Relaxed structures: Ba2SrCa

In Ba2SrCa, one Ca atom in 8 was replaced by Sc, Zr or Cd. All runs used one cell of 32 atoms, in which the atoms and the lattice relaxed.

Sc substituting for Ca in Ba2SrCa (F-43m), 1 in 8, relaxed in r2SCAN:
{"group": "F-43m", "cell": {"a": 19.159}, "sites": [["Ba", "4c", 0.25, 0.25, 0.25], ["Ba", "4d", 0.25, 0.25, 0.75], ["Ba", "16e", 0.1177, 0.1177, 0.1177], ["Ba", "16e", 0.1254, 0.1254, 0.6254], ["Ba", "24f", 0, 0, 0.2515], ["Ca", "4b", 0, 0, 0.5], ["Ca", "24g", 0.0008, 0.25, 0.25], ["Sc", "4a", 0, 0, 0], ["Sr", "16e", 0.1209, 0.1209, 0.8791], ["Sr", "16e", 0.1245, 0.1245, 0.3755]]}

Sc substituting for Ca in Ba2SrCa (F-43m), 1 in 8, relaxed in PBEsol:
{"group": "F-43m", "cell": {"a": 18.595}, "sites": [["Ba", "4c", 0.25, 0.25, 0.25], ["Ba", "4d", 0.25, 0.25, 0.75], ["Ba", "16e", 0.1187, 0.1187, 0.1187], ["Ba", "16e", 0.1253, 0.1253, 0.6253], ["Ba", "24f", 0, 0, 0.2513], ["Ca", "4b", 0, 0, 0.5], ["Ca", "24g", 0.0007, 0.25, 0.25], ["Sc", "4a", 0, 0, 0], ["Sr", "16e", 0.121, 0.121, 0.879], ["Sr", "16e", 0.1245, 0.1245, 0.3755]]}

Sc substituting for Ca in Ba2SrCa (F-43m), 1 in 8, relaxed in r2SCAN+SOC:
{"group": "F-43m", "cell": {"a": 19.16}, "sites": [["Ba", "4c", 0.25, 0.25, 0.25], ["Ba", "4d", 0.25, 0.25, 0.75], ["Ba", "16e", 0.1179, 0.1179, 0.1179], ["Ba", "16e", 0.1253, 0.1253, 0.6253], ["Ba", "24f", 0, 0, 0.2514], ["Ca", "4b", 0, 0, 0.5], ["Ca", "24g", 0.0008, 0.25, 0.25], ["Sc", "4a", 0, 0, 0], ["Sr", "16e", 0.1209, 0.1209, 0.8791], ["Sr", "16e", 0.1245, 0.1245, 0.3755]]}

Zr substituting for Ca in Ba2SrCa (F-43m), 1 in 8, relaxed in r2SCAN:
{"group": "F-43m", "cell": {"a": 19.109}, "sites": [["Ba", "4c", 0.25, 0.25, 0.25], ["Ba", "4d", 0.25, 0.25, 0.75], ["Ba", "16e", 0.1124, 0.1124, 0.1124], ["Ba", "16e", 0.1262, 0.1262, 0.6262], ["Ba", "24f", 0, 0, 0.2518], ["Ca", "4b", 0, 0, 0.5], ["Ca", "24g", 0.0019, 0.25, 0.25], ["Sr", "16e", 0.1207, 0.1207, 0.8793], ["Sr", "16e", 0.1243, 0.1243, 0.3757], ["Zr", "4a", 0, 0, 0]]}

Zr substituting for Ca in Ba2SrCa (F-43m), 1 in 8, relaxed in PBEsol:
{"group": "F-43m", "cell": {"a": 18.535}, "sites": [["Ba", "4c", 0.25, 0.25, 0.25], ["Ba", "4d", 0.25, 0.25, 0.75], ["Ba", "16e", 0.1139, 0.1139, 0.1139], ["Ba", "16e", 0.1261, 0.1261, 0.6261], ["Ba", "24f", 0, 0, 0.252], ["Ca", "4b", 0, 0, 0.5], ["Ca", "24g", 0.0018, 0.25, 0.25], ["Sr", "16e", 0.1203, 0.1203, 0.8797], ["Sr", "16e", 0.1243, 0.1243, 0.3757], ["Zr", "4a", 0, 0, 0]]}

Zr substituting for Ca in Ba2SrCa (F-43m), 1 in 8, relaxed in r2SCAN+SOC:
{"group": "F-43m", "cell": {"a": 19.109}, "sites": [["Ba", "4c", 0.25, 0.25, 0.25], ["Ba", "4d", 0.25, 0.25, 0.75], ["Ba", "16e", 0.1129, 0.1129, 0.1129], ["Ba", "16e", 0.126, 0.126, 0.626], ["Ba", "24f", 0, 0, 0.2515], ["Ca", "4b", 0, 0, 0.5], ["Ca", "24g", 0.0018, 0.25, 0.25], ["Sr", "16e", 0.1206, 0.1206, 0.8794], ["Sr", "16e", 0.1244, 0.1244, 0.3756], ["Zr", "4a", 0, 0, 0]]}

Cd substituting for Ca in Ba2SrCa (F-43m), 1 in 8, relaxed in r2SCAN:
{"group": "F-43m", "cell": {"a": 19.125}, "sites": [["Ba", "4c", 0.25, 0.25, 0.25], ["Ba", "4d", 0.25, 0.25, 0.75], ["Ba", "16e", 0.1167, 0.1167, 0.1167], ["Ba", "16e", 0.1272, 0.1272, 0.6272], ["Ba", "24f", 0, 0, 0.2558], ["Ca", "4b", 0, 0, 0.5], ["Ca", "24g", 0.0011, 0.25, 0.25], ["Cd", "4a", 0, 0, 0], ["Sr", "16e", 0.1204, 0.1204, 0.8796], ["Sr", "16e", 0.1258, 0.1258, 0.3742]]}

Cd substituting for Ca in Ba2SrCa (F-43m), 1 in 8, relaxed in PBEsol:
{"group": "F-43m", "cell": {"a": 18.553}, "sites": [["Ba", "4c", 0.25, 0.25, 0.25], ["Ba", "4d", 0.25, 0.25, 0.75], ["Ba", "16e", 0.1164, 0.1164, 0.1164], ["Ba", "16e", 0.1277, 0.1277, 0.6277], ["Ba", "24f", 0, 0, 0.257], ["Ca", "4b", 0, 0, 0.5], ["Ca", "24g", 0.0011, 0.25, 0.25], ["Cd", "4a", 0, 0, 0], ["Sr", "16e", 0.1195, 0.1195, 0.8805], ["Sr", "16e", 0.1258, 0.1258, 0.3742]]}

Cd substituting for Ca in Ba2SrCa (F-43m), 1 in 8, relaxed in r2SCAN+SOC:
{"group": "F-43m", "cell": {"a": 19.126}, "sites": [["Ba", "4c", 0.25, 0.25, 0.25], ["Ba", "4d", 0.25, 0.25, 0.75], ["Ba", "16e", 0.1166, 0.1166, 0.1166], ["Ba", "16e", 0.1272, 0.1272, 0.6272], ["Ba", "24f", 0, 0, 0.2559], ["Ca", "4b", 0, 0, 0.5], ["Ca", "24g", 0.0011, 0.25, 0.25], ["Cd", "4a", 0, 0, 0], ["Sr", "16e", 0.1203, 0.1203, 0.8797], ["Sr", "16e", 0.1257, 0.1257, 0.3743]]}
